Ba2SeH2 (P-3m1)

This crystal was built from Sr2SeH2 (P-3m1) by replacing Sr by Ba.

Method
The geometry is from HSE06 (VASP, 520 eV cutoff) under symmetry constraints. Single-point runs followed with RPA@r2SCAN (VASP). Values from r2SCAN (VASP) follow a separate relaxation.

Computing times, on virtual CPUs of a shared Intel Xeon server
Method | k-points | One run
HSE06 (VASP) | 6×6×4 | 5.6 min on 12 CPUs
r2SCAN (VASP) | 7×7×4 | 2.5 min on 1 CPU
r2SCAN+D4 (VASP) | 7×7×4 | 2.6 min on 1 CPU
PBE0-1/3 (VASP) | 4×4×3 | 2.7 min on 4 CPUs
RPA@r2SCAN (VASP) | n/a | 37 min on 8 CPUs
HSE06+BSE (VASP) | 7×7×4 | 14 min on 16 CPUs
One run is the wall time to compute the 5-atom cell from scratch, at fixed geometry with those k-points, plus any analysis of its bands, orbitals and charges, which differs between methods. Semilocal runs correct the energies, forces and stresses of HSE06 (VASP) and PBE0-1/3 (VASP) for a coarse k-mesh, and a single run's time leaves them out. The time of a method with +BSE in its name includes its semilocal bands and screening, but not the run whose gap it borrows. The RPA's time for a cell covers about twenty starts of its program, on the primitive cell and several k-meshes, which count as one run.

The RPA's numerical error is about 5 meV per atom in a crystal with a clear gap and 15 in one without, or at times three times that, so it doesn't resolve smaller differences.

Structure
The crystal is trigonal (P-3m1). Its primitive cell in extended XYZ format, in Å:
5
Lattice="4.5816 0 0 -2.2908 3.9678 0 0 0 7.4895" pbc="T T T"
H 0 2.645 4.636
H 2.291 1.323 2.853
Se 0 0 0
Ba 0 2.645 1.931
Ba 2.291 1.323 5.558

Ba has 4 H at 2.71 to 2.80 and 3 Se at 3.28 Å.

Properties
Band gap (eV): HSE06 gives 2.93, r2SCAN gives 2.34
Formation energy (eV/atom): HSE06 gives −1.248, r2SCAN gives −1.307, RPA@r2SCAN gives −1.292
Volume per atom (Å³): HSE06 gives 27.23, r2SCAN gives 27.42
Harmonic-mean electron mass (m_e): r2SCAN gives 0.661
Harmonic-mean hole mass (m_e): r2SCAN gives 0.71

In HSE06 the gap is indirect; the valence edge is mainly Se p and H s; the conduction edge is mainly Ba d. PBE0-1/3 typically makes a semiconductor's gap 1.1 eV too wide. The hybrid PBE0-1/3 in the program VASP disagrees on the band gap, giving 4.13 eV. Excitons were added by the Bethe-Salpeter equation (HSE06+BSE, in VASP), on r2SCAN bands moved rigidly to the gap of HSE06. The equation's k-mesh and limited bands can put its refractive index 5% off, or 10% near the absorption edge. HSE06's gap is often 1 to 3 eV too narrow in a wide-gap crystal, and about 1 eV in a thin film, which puts the excitons too low by as much, and an index up to 15% too high. In HSE06+BSE, the mean refractive index at 589 nm is 2.39.

Stability
At 0 K, PBEsol in the program Quantum ESPRESSO finds no imaginary vibration at the zone centre.